Relaxed structures from a DFT study of Na on Zr's site in ZrO2 (P42/nmc)

They can include metastable forms and reference structures, such as a clean host or a free molecule. Learned potentials proposed many of the starting structures, and made any amorphous part.

A periodic cell (NaO40Zr19, charge -3), relaxed in r2SCAN:
60
Lattice="3.6008 7.2017 -5.2272 3.6008 7.2017 5.2272 7.2017 -3.6008 -5.2272" pbc="T T T"
O 9.877 2.574 -8.132
O 8.173 4.569 -7.543
Zr 6.362 4.508 -6.5
Zr 9.986 4.532 -6.539
O 6.403 2.673 -5.566
O 9.827 2.726 -5.552
O 9.838 6.337 -5.554
O 6.345 6.343 -5.48
O 13.537 9.822 -5.506
O 8.107 8.154 -5.03
O 8.161 0.881 -4.911
O 4.658 4.486 -4.922
O 8.045 4.526 -4.892
O 11.561 8.113 -4.937
Zr 8.113 -0.975 -3.937
Zr 4.432 2.679 -3.934
Zr 8.096 2.702 -3.909
Zr 4.517 6.296 -3.886
Zr 11.712 6.293 -3.935
Zr 8.094 6.381 -3.942
Zr 8.1 9.903 -3.886
Zr 11.707 9.895 -3.935
O 6.324 -0.751 -2.926
O 6.261 2.642 -2.94
O 9.936 2.745 -2.931
O 6.318 6.156 -2.913
O 9.88 6.152 -2.923
O 6.295 10.049 -2.922
O 9.935 10.063 -2.923
O 2.67 2.711 -2.826
O 4.387 8.09 -2.513
O 8.236 8.13 -2.514
O 4.457 0.92 -2.37
O 8.124 1.014 -2.285
O 8.078 4.366 -2.265
O 4.467 4.476 -2.302
O 11.633 8.06 -2.341
O 8.132 11.734 -2.297
Zr 2.696 0.901 -1.311
Zr 6.29 0.964 -1.349
Zr 9.909 4.431 -1.338
Zr 2.637 4.499 -1.272
Zr 6.267 4.578 -1.31
Na 6.308 8.099 -1.319
Zr 9.832 8.064 -1.302
Zr 6.324 11.622 -1.316
O 2.65 2.664 -0.261
O 6.282 2.77 -0.289
O 9.978 6.265 -0.325
O 6.32 6.178 -0.109
O 6.297 10.022 -0.113
O 0.895 0.847 0.205
O 4.364 4.509 0.294
O 8.262 4.486 0.313
O 4.356 8.107 0.295
O 8.255 8.093 0.294
Zr 4.556 6.317 1.293
Zr 8.084 6.306 1.301
O 6.321 6.293 2.404
O 4.536 8.081 2.859

A periodic cell (NaO40Zr19, charge -1), relaxed in r2SCAN:
60
Lattice="3.6008 7.2017 -5.2272 3.6008 7.2017 5.2272 7.2017 -3.6008 -5.2272" pbc="T T T"
O 9.968 2.895 -8.116
O 8.007 4.518 -7.666
Zr 6.24 4.488 -6.557
Zr 9.654 4.565 -6.479
O 6.389 2.685 -5.594
O 9.795 2.72 -5.507
O 6.271 6.287 -5.504
O 9.799 6.404 -5.507
O 13.601 9.819 -5.532
O 8.016 8.16 -5.063
O 8.107 0.936 -5.019
O 4.607 4.405 -5.022
O 8.075 4.548 -5.001
O 11.639 8.176 -5.021
O 4.581 8.07 -4.711
Zr 8.102 -0.813 -3.999
Zr 4.458 2.602 -3.979
Zr 8.087 2.732 -3.96
Zr 4.536 6.162 -3.992
Zr 8.11 6.406 -3.907
Zr 11.784 6.435 -3.927
Zr 8.062 9.868 -3.908
Zr 11.75 9.974 -3.936
O 9.912 9.989 -2.964
O 6.369 -1.117 -2.913
O 6.26 2.705 -2.946
O 9.873 2.724 -2.925
O 6.278 6.245 -2.899
O 9.95 6.216 -2.935
O 6.261 9.962 -2.897
O 2.719 2.629 -2.832
O 8.287 8.098 -2.566
O 4.519 0.826 -2.407
O 8.045 0.91 -2.404
O 4.442 4.53 -2.396
O 8.083 4.496 -2.376
O 11.757 8.129 -2.447
O 8.066 11.732 -2.389
Zr 9.885 4.444 -1.361
Zr 6.259 4.61 -1.364
Zr 9.909 8.071 -1.369
Zr 2.708 0.884 -1.309
Zr 6.283 0.996 -1.32
Zr 2.702 4.531 -1.265
Na 6.573 8.068 -1.3
Zr 6.239 11.59 -1.337
O 4.492 8.103 -1.141
O 10.059 6.27 -0.365
O 2.612 2.71 -0.297
O 6.27 2.78 -0.322
O 6.319 6.144 -0.079
O 6.266 10.001 -0.111
O 4.363 4.486 0.235
O 8.28 4.488 0.209
O 8.304 8.049 0.244
O 4.386 8.113 0.334
Zr 4.543 6.202 1.338
Zr 8.072 6.272 1.275
O 6.302 6.313 2.4
O 4.516 8.036 2.907

A periodic cell (NaO40Zr19, charge +1, atomic moments summing to 1.7 μB), relaxed in r2SCAN:
60
Lattice="3.6008 7.2017 -5.2272 3.6008 7.2017 5.2272 7.2017 -3.6008 -5.2272" pbc="T T T"
O 10.009 2.953 -8.123
O 7.867 4.346 -7.717
Zr 9.542 4.529 -6.565
Zr 6.17 4.505 -6.496
O 9.772 6.348 -5.578
O 6.341 2.698 -5.536
O 9.876 2.756 -5.51
O 6.278 6.279 -5.48
O 13.52 9.82 -5.51
O 8.027 8.15 -5.069
O 8.111 0.966 -5.038
O 4.556 4.425 -5.016
O 8.048 4.525 -5.039
O 11.614 8.135 -5.032
Zr 8.059 -0.819 -4.028
Zr 4.501 2.588 -3.989
Zr 4.577 6.184 -3.978
Zr 8.152 6.365 -3.953
Zr 7.936 9.896 -3.957
Zr 11.793 9.952 -4.023
Zr 8.075 2.735 -3.935
Zr 11.84 6.464 -3.836
O 6.329 -1.256 -2.96
O 9.837 9.762 -2.956
O 6.271 2.719 -2.911
O 9.862 2.687 -2.896
O 9.964 6.295 -2.945
O 6.336 6.363 -2.88
O 6.189 9.906 -2.877
O 2.785 2.663 -2.785
O 8.353 8.232 -2.573
O 11.833 8.16 -2.455
O 4.527 0.799 -2.427
O 7.997 0.866 -2.421
O 8.111 4.541 -2.422
O 4.512 4.601 -2.383
O 8.04 11.681 -2.41
Zr 9.895 4.443 -1.361
Zr 2.71 0.889 -1.301
Zr 6.261 1.018 -1.288
Zr 2.781 4.555 -1.277
Zr 6.323 4.637 -1.338
Na 6.632 8.091 -1.311
Zr 10.003 8.084 -1.307
Zr 6.179 11.564 -1.331
O 4.514 8.136 -1.021
O 10.108 6.26 -0.388
O 2.642 2.731 -0.264
O 6.317 2.809 -0.299
O 6.274 6.198 -0.051
O 6.254 9.973 -0.094
O 4.388 4.496 0.237
O 8.242 4.529 0.166
O 8.333 8.021 0.226
O 4.392 8.134 0.335
O 0.992 0.863 0.428
Zr 8.018 6.288 1.275
Zr 4.532 6.176 1.389
O 6.285 6.29 2.455
O 4.52 8.073 2.861

A periodic cell (NaO40Zr19, charge +3, atomic moments summing to 1.7 μB), relaxed in r2SCAN:
60
Lattice="3.6008 7.2017 -5.2272 3.6008 7.2017 5.2272 7.2017 -3.6008 -5.2272" pbc="T T T"
O 10.058 2.926 -8.09
O 7.776 4.204 -7.781
Zr 9.511 4.52 -6.617
Zr 6.155 4.52 -6.463
O 9.773 6.311 -5.551
O 6.335 2.686 -5.469
O 6.293 6.271 -5.46
O 13.547 9.827 -5.479
O 9.843 2.804 -5.446
O 4.53 4.425 -5.055
O 8.01 4.5 -5.1
O 11.644 8.141 -5.073
O 8.126 0.927 -5.007
O 7.995 8.149 -4.988
O 4.683 8.049 -4.79
Zr 11.936 9.96 -4.102
Zr 8.028 -0.872 -3.959
Zr 4.509 2.587 -3.964
Zr 4.654 6.176 -3.963
Zr 8.131 6.255 -4.037
Zr 8.078 2.709 -3.908
Zr 11.795 6.486 -3.827
O 6.252 -1.294 -2.972
O 9.825 6.564 -2.871
O 6.195 9.882 -2.854
O 9.887 2.608 -2.841
O 2.747 2.717 -2.77
O 6.287 2.706 -2.812
O 6.414 6.354 -2.845
O 9.555 9.533 -2.788
O 8.163 4.498 -2.505
O 11.806 8.251 -2.485
O 8.511 8.708 -2.466
O 8.097 11.615 -2.515
O 4.501 0.833 -2.389
O 7.973 0.813 -2.408
O 4.552 4.581 -2.439
Zr 9.885 4.397 -1.373
Zr 2.797 4.653 -1.356
Zr 6.198 11.503 -1.357
Zr 2.671 0.921 -1.302
Zr 6.355 4.628 -1.337
Na 6.644 8.06 -1.314
Zr 6.254 1.032 -1.234
O 4.479 8.032 -1.194
Zr 10.123 7.992 -1.136
O 10.216 6.171 -0.35
O 2.64 2.783 -0.289
O 6.279 2.815 -0.145
O 6.299 6.166 -0.017
O 6.259 9.938 -0.046
O 8.257 4.537 0.088
O 4.372 4.583 0.111
O 4.539 8.157 0.142
O 8.365 7.973 0.24
Zr 4.213 2.817 1.084
Zr 7.958 6.276 1.302
Zr 4.531 6.205 1.363
O 6.243 6.336 2.507
O 4.454 8.172 2.733

A periodic cell (NaO40Zr19, charge -2, atomic moments summing to 0.9 μB), relaxed in r2SCAN:
60
Lattice="3.6008 7.2017 -5.2272 3.6008 7.2017 5.2272 7.2017 -3.6008 -5.2272" pbc="T T T"
O 9.878 2.594 -8.118
O 8.166 4.563 -7.564
Zr 6.363 4.514 -6.494
Zr 9.968 4.527 -6.527
O 6.393 2.683 -5.533
O 9.828 2.722 -5.529
O 6.348 6.34 -5.468
O 9.851 6.334 -5.537
O 13.54 9.836 -5.493
O 8.107 8.149 -5.035
O 8.15 0.881 -4.92
O 4.646 4.495 -4.936
O 8.06 4.527 -4.914
O 11.571 8.117 -4.941
Zr 8.119 -0.97 -3.941
Zr 4.438 2.687 -3.925
Zr 8.099 2.704 -3.91
Zr 4.507 6.309 -3.897
Zr 11.718 6.292 -3.934
Zr 8.093 6.378 -3.938
Zr 8.104 9.901 -3.895
Zr 11.706 9.898 -3.929
O 6.323 -0.761 -2.914
O 6.268 2.669 -2.914
O 9.937 2.74 -2.916
O 6.309 6.178 -2.896
O 9.89 6.165 -2.915
O 6.301 10.036 -2.901
O 9.934 10.031 -2.894
O 2.674 2.7 -2.814
O 4.371 8.098 -2.524
O 8.245 8.117 -2.524
O 4.47 0.926 -2.38
O 8.12 1.009 -2.301
O 8.085 4.398 -2.296
O 4.465 4.478 -2.318
O 11.646 8.067 -2.343
O 8.142 11.738 -2.316
Zr 2.703 0.904 -1.313
Zr 6.295 0.959 -1.343
Zr 9.912 4.446 -1.342
Zr 2.642 4.499 -1.269
Zr 6.269 4.564 -1.326
Na 6.307 8.111 -1.308
Zr 9.844 8.078 -1.294
Zr 6.333 11.646 -1.328
O 6.282 2.767 -0.266
O 9.962 6.272 -0.309
O 2.665 2.672 -0.244
O 6.323 6.164 -0.096
O 6.299 10.045 -0.098
O 0.902 0.86 0.189
O 4.382 4.512 0.286
O 8.246 4.484 0.293
O 4.384 8.107 0.272
O 8.232 8.103 0.277
Zr 4.563 6.32 1.304
Zr 8.093 6.308 1.295
O 6.328 6.306 2.414
O 4.537 8.083 2.844

A periodic cell (NaO40Zr19, atomic moments summing to 0.9 μB), relaxed in r2SCAN:
60
Lattice="3.6008 7.2017 -5.2272 3.6008 7.2017 5.2272 7.2017 -3.6008 -5.2272" pbc="T T T"
O 9.838 2.57 -8.07
O 8.157 4.502 -7.643
Zr 9.951 4.543 -6.675
Zr 6.407 4.475 -6.569
O 10.225 2.89 -5.462
O 6.106 6.206 -5.472
O 13.537 9.977 -5.476
O 6.317 2.744 -5.434
O 10.004 6.263 -5.446
O 8.031 7.984 -5.071
O 8.107 4.503 -5.018
O 8.316 0.999 -4.921
O 11.827 8.103 -4.95
Zr 11.695 9.951 -3.957
Zr 8.159 -0.895 -3.911
Zr 8.106 2.752 -3.879
Zr 4.452 6.305 -3.926
Zr 8.066 6.259 -3.891
Zr 8.066 9.764 -3.944
Zr 4.56 2.688 -3.794
Zr 11.646 6.49 -3.672
O 6.298 -0.814 -2.872
O 6.294 6.108 -2.931
O 9.911 9.995 -2.858
O 9.912 2.632 -2.845
O 6.331 2.726 -2.833
O 2.691 2.756 -2.804
O 9.837 6.226 -2.806
O 6.338 10.075 -2.83
O 4.382 8.056 -2.619
O 8.223 8.111 -2.568
O 4.506 0.965 -2.369
O 8.187 11.854 -2.351
O 8.064 0.936 -2.324
O 8.127 4.446 -2.334
O 4.516 4.489 -2.32
O 11.618 8.07 -2.284
Na 6.351 7.917 -1.561
Zr 6.315 11.838 -1.409
Zr 2.654 0.856 -1.311
Zr 6.295 0.855 -1.305
Zr 6.309 4.547 -1.276
Zr 9.935 4.573 -1.292
Zr 9.757 8.18 -1.305
Zr 2.735 4.546 -1.236
O 2.713 2.656 -0.231
O 6.313 2.66 -0.224
O 9.951 6.392 -0.237
O 6.231 6.206 -0.086
O 5.718 9.394 -0.097
O 4.803 8.393 0.049
O 0.916 0.934 0.139
O 8.165 4.544 0.238
O 8.119 8.189 0.234
O 7.697 11.473 0.232
O 4.43 4.419 0.286
Zr 8.088 6.401 1.24
Zr 4.606 6.156 1.355
O 6.398 6.357 2.437
O 4.496 8.089 2.739

A periodic cell (NaO40Zr19, charge +2, atomic moments summing to 0.9 μB), relaxed in r2SCAN:
60
Lattice="3.6008 7.2017 -5.2272 3.6008 7.2017 5.2272 7.2017 -3.6008 -5.2272" pbc="T T T"
O 10.062 2.932 -8.123
O 7.802 4.222 -7.779
Zr 9.528 4.505 -6.592
Zr 6.15 4.477 -6.494
O 9.691 6.342 -5.624
O 6.346 2.675 -5.477
O 9.798 2.738 -5.517
O 6.306 6.251 -5.476
O 13.518 9.813 -5.497
O 8.029 4.49 -5.081
O 11.622 8.115 -5.054
O 8.092 0.917 -5.017
O 4.556 4.416 -5.032
O 7.998 8.16 -4.961
O 4.693 8.04 -4.783
Zr 11.91 9.94 -4.081
Zr 8.025 -0.872 -3.991
Zr 4.532 2.556 -4
Zr 4.661 6.167 -3.963
Zr 8.145 6.262 -4.036
Zr 8.065 2.699 -3.934
Zr 11.848 6.44 -3.837
O 6.281 -1.323 -2.993
O 9.872 2.669 -2.888
O 9.865 6.529 -2.928
O 6.168 9.89 -2.87
O 2.789 2.686 -2.79
O 6.272 2.71 -2.839
O 6.407 6.39 -2.85
O 9.625 9.622 -2.802
O 8.135 4.522 -2.486
O 11.843 8.216 -2.48
O 8.047 11.657 -2.467
O 4.517 0.802 -2.391
O 7.972 0.835 -2.41
O 4.562 4.61 -2.405
O 8.515 8.802 -2.396
Zr 9.873 4.39 -1.39
Zr 6.185 11.504 -1.352
Zr 2.687 0.899 -1.282
Zr 2.808 4.6 -1.349
Zr 6.353 4.643 -1.324
Na 6.65 8.088 -1.332
Zr 6.256 1.052 -1.244
Zr 10.116 7.992 -1.21
O 4.482 8.122 -1.103
O 10.216 6.17 -0.399
O 2.658 2.767 -0.285
O 6.294 2.831 -0.175
O 6.266 9.941 -0.082
O 6.29 6.208 -0.033
O 8.253 4.535 0.105
O 4.382 4.571 0.165
O 8.384 7.952 0.235
O 4.337 8.145 0.297
Zr 4.234 2.8 1.153
Zr 7.97 6.268 1.313
Zr 4.529 6.226 1.359
O 6.247 6.31 2.488
O 4.487 8.161 2.819

A periodic cell (NaO40Zr19, charge +3, atomic moments summing to 1.8 μB), relaxed in r2SCAN:
60
Lattice="3.6008 7.2017 -5.2272 3.6008 7.2017 5.2272 7.2017 -3.6008 -5.2272" pbc="T T T"
O 9.903 2.438 -8.009
O 8.09 4.589 -7.505
Zr 10.01 4.45 -6.591
Zr 6.248 4.377 -6.393
O 6.004 6.304 -5.833
O 13.524 9.895 -5.477
O 9.679 2.721 -5.378
O 9.827 6.239 -5.398
O 6.208 2.56 -5.303
O 7.959 7.982 -5.021
O 8.056 0.845 -4.923
O 4.499 4.419 -4.851
O 11.71 8.03 -4.916
O 7.781 4.501 -4.824
Zr 4.297 6.41 -4.177
Zr 4.402 2.475 -4.005
Zr 8.355 6.225 -3.883
Zr 11.847 6.187 -3.935
Zr 8.21 -0.953 -3.804
Zr 7.895 2.678 -3.832
Zr 8.072 9.697 -3.741
Zr 11.626 9.735 -3.745
O 6.253 6.39 -3.205
O 9.71 2.845 -2.811
O 10.047 6.134 -2.781
O 6.416 -0.854 -2.713
O 4.342 8.007 -2.657
O 6.299 9.995 -2.698
O 2.802 2.83 -2.629
O 6.086 2.783 -2.611
O 9.849 9.948 -2.647
O 5.486 5.515 -2.522
O 8.196 7.985 -2.538
O 4.399 0.674 -2.441
O 8.069 11.852 -2.436
O 8.037 1.014 -2.268
O 8.041 4.668 -2.254
O 11.558 8.062 -2.307
Zr 10.001 4.477 -1.39
Zr 6.213 0.798 -1.265
Na 6.226 8.094 -1.332
Zr 2.73 1.019 -1.206
Zr 2.433 4.506 -1.162
Zr 9.761 7.991 -1.22
Zr 6.276 11.583 -1.206
Zr 6.491 4.187 -1.017
O 4.517 4.623 -0.201
O 9.831 6.187 -0.158
O 6.222 6.202 -0.101
O 6.216 2.492 0.038
O 2.797 2.776 -0.019
O 6.303 9.884 -0.023
O 0.919 1.037 0.063
O 8.113 7.924 0.215
O 4.318 8.053 0.185
O 8.051 4.325 0.344
O 6.251 6.15 1.307
Zr 8.381 6.189 1.345
Zr 4.134 6.31 1.272
O 4.655 7.922 2.721

A periodic cell (NaO40Zr19, charge +2, atomic moments summing to 0.9 μB), relaxed in r2SCAN:
60
Lattice="3.6008 7.2017 -5.2272 3.6008 7.2017 5.2272 7.2017 -3.6008 -5.2272" pbc="T T T"
O 10.046 2.963 -8.125
O 7.723 4.124 -7.779
Zr 9.46 4.45 -6.658
Zr 6.13 4.544 -6.438
O 9.63 6.311 -5.718
O 6.288 2.679 -5.527
O 9.897 2.793 -5.467
O 13.483 9.785 -5.502
O 6.321 6.312 -5.444
O 8 4.485 -5.08
O 11.61 8.06 -5.078
O 8.037 8.196 -5.059
O 8.105 0.977 -5.029
O 4.613 4.467 -4.942
Zr 11.87 9.922 -4.127
Zr 7.989 -0.849 -4.035
Zr 4.555 2.537 -4.035
Zr 8.199 6.32 -4.029
Zr 7.771 9.953 -3.99
Zr 8.077 2.73 -3.917
Zr 4.673 6.209 -3.904
Zr 11.935 6.47 -3.762
O 6.248 -1.359 -3.051
O 9.979 6.441 -3.017
O 9.531 9.292 -2.955
O 9.873 2.643 -2.852
O 6.275 2.766 -2.84
O 6.445 6.426 -2.85
O 6.103 9.87 -2.841
O 2.877 2.75 -2.718
O 4.519 0.805 -2.456
O 8.186 4.552 -2.483
O 11.879 8.239 -2.481
O 8.385 8.44 -2.512
O 7.939 0.848 -2.437
O 8.036 11.594 -2.413
O 4.587 4.73 -2.296
Zr 9.935 4.402 -1.363
Zr 2.717 0.911 -1.285
Zr 2.826 4.604 -1.294
Zr 6.415 4.651 -1.34
Zr 10.095 8.048 -1.263
Na 6.586 8.103 -1.294
Zr 6.13 11.503 -1.349
Zr 6.235 1.055 -1.246
O 4.4 8.419 -1
O 10.243 6.217 -0.471
O 2.598 2.751 -0.244
O 6.41 2.851 -0.203
O 6.24 6.202 -0.018
O 6.353 9.982 -0.028
O 8.293 4.574 0.105
O 4.355 4.507 0.246
O 8.374 7.936 0.209
O 4.48 8.188 0.316
O 0.995 0.836 0.398
Zr 7.95 6.271 1.301
Zr 4.51 6.176 1.376
O 6.248 6.263 2.517
O 4.546 8.146 2.805

A periodic cell (NaO40Zr19, charge -1), relaxed in r2SCAN:
60
Lattice="3.6008 7.2017 -5.2272 3.6008 7.2017 5.2272 7.2017 -3.6008 -5.2272" pbc="T T T"
O 9.79 2.738 -8.097
O 8.13 4.768 -7.518
Zr 9.99 4.507 -6.63
Zr 6.322 4.516 -6.519
O 6.311 2.683 -5.577
O 9.745 2.767 -5.495
O 9.841 6.244 -5.494
O 6.27 6.379 -5.544
O 13.428 9.908 -5.457
O 4.551 4.543 -5.063
O 8.08 8.141 -5.054
O 8.118 0.898 -4.924
O 7.9 4.545 -4.893
O 11.467 8.059 -4.906
Zr 4.291 2.747 -4.064
Zr 8.137 -0.957 -3.998
Zr 11.645 6.162 -4.013
Zr 4.43 6.368 -3.965
Zr 8.088 9.935 -3.968
Zr 8.01 2.728 -3.925
Zr 8.011 6.378 -3.943
Zr 11.618 9.776 -3.92
Zr 4.593 -0.719 -3.77
O 6.134 2.773 -2.971
O 6.282 10.159 -2.976
O 2.587 2.623 -2.895
O 9.863 2.764 -2.892
O 6.22 6.151 -2.884
O 9.812 6.225 -2.887
O 9.899 10.165 -2.942
O 6.427 -0.723 -2.837
O 4.398 8.098 -2.612
O 8.181 8.222 -2.573
O 4.255 4.497 -2.515
O 4.497 0.911 -2.373
O 8.104 11.84 -2.409
O 8.063 1.17 -2.251
O 8.033 4.37 -2.313
O 11.582 8.17 -2.348
Zr 6.075 4.364 -1.599
Zr 2.648 0.933 -1.396
Zr 9.845 4.519 -1.383
Na 6.286 8.179 -1.392
Zr 6.313 11.72 -1.368
Zr 6.295 0.883 -1.268
Zr 2.55 4.581 -1.288
Zr 9.738 8.075 -1.321
O 2.733 2.745 -0.316
O 6.278 2.753 -0.296
O 9.89 6.319 -0.262
O 6.204 10.088 -0.186
O 7.147 5.427 -0.051
O 0.893 0.921 0.096
O 4.526 4.669 0.084
O 4.484 8.004 0.153
O 8.092 8.125 0.222
O 8.268 4.513 0.293
Zr 4.388 6.311 1.34
O 6.255 6.505 2.209
O 4.421 8.126 2.783

A periodic cell (NaO96Zr47, charge -3), relaxed in r2SCAN:
144
Lattice="0 -7.2017 10.4544 7.2017 -10.8025 0 7.2017 10.8025 0" pbc="T T T"
O 0.923 0.893 0.193
O 4.494 0.905 0.194
O 4.508 -6.287 0.28
O 8.091 -6.314 0.29
O 4.524 -2.682 0.284
O 8.121 -2.707 0.295
O 11.696 -2.709 0.296
O 8.131 0.904 0.293
O 11.69 0.904 0.293
O 4.529 4.49 0.292
O 8.114 4.519 0.281
O 8.102 8.119 0.28
Zr 8.124 -8.159 1.328
Zr 4.505 -4.472 1.318
Zr 8.121 -4.524 1.333
Zr 11.699 -4.523 1.335
Zr 0.923 -0.854 1.333
Zr 8.118 -0.9 1.33
Zr 11.704 -0.901 1.327
Zr 4.498 -0.844 1.327
Zr 4.5 2.651 1.335
Zr 8.112 2.718 1.313
Zr 11.711 2.718 1.312
Zr 8.115 6.329 1.315
O 6.302 -8 2.322
O 9.911 -7.96 2.308
O 2.708 -4.515 2.318
O 6.31 -4.499 2.332
O 2.712 -1.034 2.305
O 6.317 -1.004 2.325
O 13.504 -0.99 2.326
O 9.912 2.685 2.333
O 6.321 2.806 2.323
O 6.313 6.308 2.334
O 9.91 -4.481 2.352
O 9.912 -0.879 2.36
O 7.995 -9.9 2.724
O 4.633 0.903 2.723
O 4.49 -6.276 2.891
O 8.11 -6.259 2.925
O 0.907 -2.731 2.921
O 4.51 -2.75 2.923
O 8.133 -2.722 2.909
O 11.694 -2.72 2.908
O 8.086 0.899 2.894
O 11.737 0.902 2.896
O 4.514 4.549 2.928
O 8.131 4.528 2.89
Zr 6.37 -9.902 3.898
Zr 9.91 -6.405 3.946
Zr 6.3 -6.301 3.919
Zr 2.708 -6.243 3.931
Zr 6.313 -2.701 3.921
Zr 13.507 -2.696 3.925
Zr 2.708 -2.593 3.94
Na 2.716 0.898 3.915
Zr 6.254 0.898 3.902
Zr 9.911 0.895 3.938
Zr 6.322 4.501 3.921
Zr 9.912 -2.759 3.953
O 6.215 -11.697 4.927
O 6.216 -8.103 4.924
O 6.423 -0.9 4.923
O 9.916 -0.934 4.94
O 6.423 2.698 4.92
O 9.915 2.737 4.924
O 9.921 -4.575 4.98
O 6.318 -4.502 4.953
O 13.52 -4.499 4.953
O 2.719 -4.429 4.96
O 9.918 -8.016 5.137
O 2.717 -0.988 5.139
O 4.418 -9.902 5.533
O 7.939 -9.903 5.541
O 4.487 -6.268 5.497
O 8.016 -6.325 5.522
O 11.828 -6.325 5.526
O 0.813 -2.675 5.522
O 4.627 -2.674 5.524
O 8.151 -2.734 5.525
O 11.691 -2.732 5.524
O 4.695 0.9 5.544
O 8.21 0.899 5.532
O 8.147 4.538 5.498
Zr 8.157 -11.673 6.535
Zr 4.522 -8.091 6.511
Zr 8.158 -8.133 6.531
Zr 11.658 -8.13 6.534
Zr 0.905 -4.475 6.527
Zr 4.517 -4.474 6.524
Zr 8.113 -4.532 6.54
Zr 11.711 -4.529 6.539
Zr 4.462 -0.872 6.535
Zr 8.106 -0.906 6.525
Zr 11.72 -0.905 6.525
Zr 8.103 2.712 6.506
O 6.314 -11.711 7.561
O 2.712 -8.088 7.554
O 6.312 -8.09 7.557
O 2.712 -4.506 7.561
O 6.311 -4.496 7.568
O 9.914 -4.495 7.574
O 13.515 -4.499 7.567
O 6.31 -0.909 7.561
O 9.914 -0.911 7.566
O 6.311 2.708 7.554
O 9.911 -11.669 7.664
O 9.908 -8.133 7.663
O 8.127 -13.515 8.134
O 4.512 -9.898 8.126
O 8.114 -9.9 8.144
O 0.903 -6.297 8.081
O 4.519 -6.293 8.081
O 8.127 -6.288 8.13
O 11.696 -6.295 8.129
O 4.495 -2.709 8.134
O 8.108 -2.702 8.132
O 11.717 -2.704 8.132
O 4.506 0.902 8.143
O 8.112 0.905 8.123
Zr 2.71 -9.886 9.149
Zr 2.711 -6.3 9.111
Zr 6.308 -6.303 9.127
Zr 13.518 -6.308 9.125
Zr 9.914 -2.685 9.145
Zr 6.32 0.908 9.149
Zr 6.318 -13.499 9.159
Zr 6.303 -9.894 9.154
Zr 9.911 -9.91 9.196
Zr 9.912 -6.304 9.186
Zr 2.711 -2.706 9.185
Zr 6.304 -2.694 9.156
O 6.287 -15.318 10.167
O 6.314 -11.696 10.173
O 9.909 -11.724 10.231
O 2.714 -8.089 10.165
O 6.335 -8.086 10.175
O 9.912 -8.102 10.226
O 13.481 -8.091 10.171
O 2.706 -4.514 10.177
O 6.337 -4.511 10.17
O 9.911 -4.486 10.18
O 6.309 -0.892 10.174
O 9.914 -0.88 10.172
